Relaxed structures: USbSe

Films of USbSe with (100) faces were cut to different thicknesses. Each has the bulk's composition, and bare surfaces. The in-plane lattice was held at the bulk's, and all atoms relaxed.

The (100) surface of USbSe (P4/nmm), 4.1 Å film, spin-polarized, relaxed in PBEsol:
6
Lattice="4.0981 0 0 0 8.439 0 0 0 15.0491" pbc="T T F"
Se 0 3.994 5.822
Sb 2.049 7.926 6.604
U 2.049 2.614 7.138
U 0 5.825 7.911
Sb 0 0.513 8.445
Se 2.049 4.445 9.228

The (100) surface of USbSe (P4/nmm), 4.1 Å film, spin-polarized, relaxed in r2SCAN:
6
Lattice="4.211 0 0 0 8.9191 0 0 0 15.0491" pbc="T T F"
Se 0 4.244 5.842
Sb 2.105 8.471 6.611
U 2.105 2.746 7.099
U 0 6.173 7.95
Sb 0 0.448 8.438
Se 2.105 4.675 9.207

The (100) surface of USbSe (P4/nmm), 6.1 Å film, spin-polarized, relaxed in PBEsol:
9
Lattice="4.0981 0 0 0 8.439 0 0 0 17.0981" pbc="T T F"
Sb 2.049 8.29 6.32
Se 0 3.148 6.611
U 0 5.925 6.764
Sb 0 0.048 8.549
U 2.049 2.551 8.549
Se 2.049 5.416 8.549
U 0 5.925 10.335
Se 0 3.148 10.487
Sb 2.049 8.29 10.778

The (100) surface of USbSe (P4/nmm), 6.1 Å film, spin-polarized, relaxed in r2SCAN:
9
Lattice="4.211 0 0 0 8.9191 0 0 0 17.0981" pbc="T T F"
Sb 2.105 8.714 6.297
Se 0 3.399 6.611
U 0 6.292 6.677
U 2.105 2.713 8.549
Se 2.105 5.654 8.549
Sb 0 8.916 8.549
U 0 6.292 10.421
Se 0 3.399 10.488
Sb 2.105 8.714 10.801

The (100) surface of USbSe (P4/nmm), 8.2 Å film, spin-polarized, relaxed in PBEsol:
12
Lattice="4.0981 0 0 0 8.439 0 0 0 19.1472" pbc="T T F"
Sb 2.049 8.181 6.272
Se 0 3.097 6.519
U 0 5.827 6.92
U 2.049 2.455 8.388
Sb 0 8.432 8.482
Se 2.049 5.373 8.77
Se 0 3.066 10.378
Sb 2.049 0.007 10.665
U 0 5.984 10.759
U 2.049 2.612 12.227
Se 2.049 5.342 12.628
Sb 0 0.258 12.875

The (100) surface of USbSe (P4/nmm), 8.2 Å film, spin-polarized, relaxed in r2SCAN:
12
Lattice="4.211 0 0 0 8.9191 0 0 0 19.1472" pbc="T T F"
Sb 2.105 8.672 6.301
Se 0 3.402 6.379
U 0 6.171 6.881
U 2.105 2.582 8.241
Sb 0 8.911 8.404
Se 2.105 5.591 8.771
Se 0 3.328 10.376
Sb 2.105 0.008 10.744
U 0 6.337 10.906
U 2.105 2.748 12.266
Sb 0 0.247 12.847
Se 2.105 5.517 12.768

The (100) surface of USbSe (P4/nmm), 10.2 Å film, spin-polarized, relaxed in PBEsol:
15
Lattice="4.0981 0 0 0 8.439 0 0 0 21.1963" pbc="T T F"
Sb 2.049 8.248 6.255
Se 0 3.137 6.602
U 0 5.875 6.881
Sb 0 0.058 8.413
U 2.049 2.536 8.511
Se 2.049 5.403 8.71
Sb 2.049 0.054 10.598
Se 0 3.063 10.598
U 0 5.988 10.598
Se 2.049 5.403 12.487
U 2.049 2.536 12.686
Sb 0 0.058 12.784
U 0 5.875 14.315
Se 0 3.137 14.595
Sb 2.049 8.248 14.941
